Relaxed structures: ScNi2Sb

Films of ScNi2Sb with (110) faces were cut to different thicknesses. Each has the bulk's composition, and bare surfaces. Indices refer to the conventional cell of the ordered crystal (Fm-3m). The in-plane lattice was held at the bulk's, and all atoms relaxed.

The (110) surface of ScNi2Sb (Fm-3m), 4.4 Å film, relaxed in PBEsol (VASP):
8
Lattice="4.3636 0 0 0 6.1711 0 0 0 15.1818" pbc="T T F"
Sc 2.182 0 6.333
Sb 2.182 3.086 6.376
Ni 0 1.662 6.794
Ni 0 4.509 6.794
Ni 2.182 1.423 8.388
Ni 2.182 4.748 8.388
Sb 0 0 8.806
Sc 0 3.086 8.848

The (110) surface of ScNi2Sb (Fm-3m), 4.4 Å film, relaxed in LDA (CP2K):
8
Lattice="4.3145 0 0 0 6.1016 0 0 0 15.1818" pbc="T T F"
Sb 2.157 3.051 6.311
Sc 2.157 0 6.351
Ni 0 1.661 6.852
Ni 0 4.441 6.852
Ni 2.157 1.39 8.33
Ni 2.157 4.712 8.33
Sc 0 3.051 8.831
Sb 0 0 8.871

The (110) surface of ScNi2Sb (Fm-3m), 6.5 Å film, relaxed in PBEsol (VASP):
12
Lattice="4.3636 0 0 0 6.1711 0 0 0 17.3635" pbc="T T F"
Sc 2.182 0 6.432
Sb 2.182 3.086 6.432
Ni 0 1.546 6.654
Ni 0 4.625 6.654
Sb 0 0 8.682
Ni 2.182 1.46 8.682
Sc 0 3.086 8.682
Ni 2.182 4.711 8.682
Ni 0 1.546 10.709
Ni 0 4.625 10.709
Sc 2.182 0 10.932
Sb 2.182 3.086 10.932

The (110) surface of ScNi2Sb (Fm-3m), 6.5 Å film, relaxed in LDA (CP2K):
12
Lattice="4.3145 0 0 0 6.1016 0 0 0 17.3635" pbc="T T F"
Sb 2.157 3.051 6.425
Sc 2.157 0 6.475
Ni 0 1.531 6.696
Ni 0 4.571 6.696
Sb 0 0 8.682
Ni 2.157 1.463 8.682
Sc 0 3.051 8.682
Ni 2.157 4.639 8.682
Ni 0 1.531 10.668
Ni 0 4.571 10.668
Sc 2.157 0 10.889
Sb 2.157 3.051 10.939

The (110) surface of ScNi2Sb (Fm-3m), 8.7 Å film, relaxed in PBEsol (VASP):
16
Lattice="4.3636 0 0 0 6.1711 0 0 0 19.5453" pbc="T T F"
Sc 2.182 0 6.348
Sb 2.182 3.086 6.314
Ni 0 1.633 6.749
Ni 0 4.538 6.749
Ni 2.182 1.471 8.443
Ni 2.182 4.7 8.443
Sb 0 0 8.72
Sc 0 3.086 8.793
Sc 2.182 0 10.752
Sb 2.182 3.086 10.825
Ni 0 1.615 11.102
Ni 0 4.556 11.102
Ni 2.182 1.452 12.796
Ni 2.182 4.719 12.796
Sb 0 0 13.231
Sc 0 3.086 13.197

The (110) surface of ScNi2Sb (Fm-3m), 8.7 Å film, relaxed in LDA (CP2K):
16
Lattice="4.3145 0 0 0 6.1016 0 0 0 19.5453" pbc="T T F"
Sb 2.157 3.051 6.277
Sc 2.157 0 6.397
Ni 0 1.647 6.823
Ni 0 4.454 6.823
Ni 2.157 1.458 8.414
Ni 2.157 4.644 8.414
Sb 0 0 8.75
Sc 0 3.051 8.821
Sc 2.157 0 10.724
Sb 2.157 3.051 10.795
Ni 0 1.593 11.131
Ni 0 4.509 11.131
Ni 2.157 1.404 12.722
Ni 2.157 4.698 12.722
Sc 0 3.051 13.149
Sb 0 0 13.269
